Relaxed structures: RuSb2

One point defect at a time was put into RuSb2: Sb vacancy; Ru interstitial; Sb interstitial. The perfect cell has 24 atoms. Its lattice was held, and the atoms relaxed.

A neutral Sb vacancy in RuSb2 (Pnnm), 24-atom cell, relaxed in PBE (VASP):
23
Lattice="-6.0184 0 -6.4463 6.0184 0 -6.4463 6.0184 -6.7437 0" pbc="T T T"
Sb 4.1 -5.817 -11.284
Ru 3.02 -3.39 -11.305
Sb 1.883 -0.966 -11.279
Sb 4.956 -2.419 -9.698
Ru 0.002 -0.001 -9.669
Sb 1.127 -4.339 -9.538
Ru 3.113 -3.326 -8.184
Sb 4.117 -5.737 -8.069
Sb 1.912 -0.992 -8.073
Sb 7.124 -4.337 -6.446
Sb 4.884 -2.45 -6.446
Sb -1.337 -2.221 -6.446
Ru 5.97 -0.095 -6.446
Ru -0.001 -0.026 -6.446
Sb 4.117 -5.737 -4.824
Sb 1.912 -0.992 -4.819
Ru 3.113 -3.326 -4.709
Sb 1.127 -4.339 -3.355
Sb 4.956 -2.419 -3.194
Ru 0.002 -0.001 -3.224
Sb 4.1 -5.817 -1.609
Ru 3.02 -3.39 -1.588
Sb 1.883 -0.966 -1.613

A neutral Ru interstitial in RuSb2 (Pnnm), 24-atom cell, relaxed in PBE (VASP):
25
Lattice="-6.0184 0 -6.4463 6.0184 0 -6.4463 6.0184 -6.7437 0" pbc="T T T"
Sb 4.342 -5.694 -11.281
Ru 3.072 -3.393 -11.281
Sb 1.891 -0.979 -11.281
Sb 1.141 -4.351 -9.674
Ru 0.034 -0.066 -9.564
Sb 4.588 -2.162 -9.504
Sb 4.132 -5.805 -8.066
Ru 2.997 -3.425 -7.976
Sb 1.906 -0.996 -7.992
Sb -1.43 -2.162 -6.611
Sb 1.172 -4.481 -6.422
Sb 7.159 -4.351 -6.442
Sb 4.956 -2.464 -6.419
Ru 0.021 -0.013 -6.384
Sb 4.113 -5.786 -4.835
Ru 3.053 -3.401 -4.835
Ru 0.237 -2.634 -4.835
Sb 2.09 -0.816 -4.835
Sb 4.956 -2.464 -3.251
Ru 0.021 -0.013 -3.285
Sb 1.172 -4.481 -3.248
Ru 2.997 -3.425 -1.694
Sb 1.906 -0.996 -1.677
Sb 4.132 -5.805 -1.603
Ru 0.034 -0.066 -0.105

A neutral Sb interstitial in RuSb2 (Pnnm), 24-atom cell, relaxed in PBE (VASP):
25
Lattice="-6.0184 0 -6.4463 6.0184 0 -6.4463 6.0184 -6.7437 0" pbc="T T T"
Sb 4.298 -5.697 -11.337
Ru 2.943 -3.48 -11.289
Sb 1.789 -1.171 -11.209
Sb 1.034 -4.398 -9.686
Sb 4.901 -2.471 -9.698
Ru -0.003 -0.07 -9.687
Ru 2.94 -3.396 -8.257
Sb 4.14 -5.854 -8.164
Sb 2.067 -0.739 -8.204
Sb 1.925 -5.254 -6.446
Sb 7.046 -4.393 -6.446
Sb 1.008 -2.717 -6.446
Sb 4.769 -2.542 -6.446
Sb -1.669 -2.07 -6.446
Ru 6.006 -0.198 -6.446
Ru -0.002 -0.042 -6.446
Sb 4.14 -5.854 -4.729
Sb 2.067 -0.739 -4.689
Ru 2.94 -3.396 -4.635
Sb 1.034 -4.398 -3.206
Sb 4.901 -2.471 -3.194
Ru -0.003 -0.07 -3.206
Sb 1.789 -1.171 -1.684
Sb 4.298 -5.697 -1.555
Ru 2.943 -3.48 -1.604
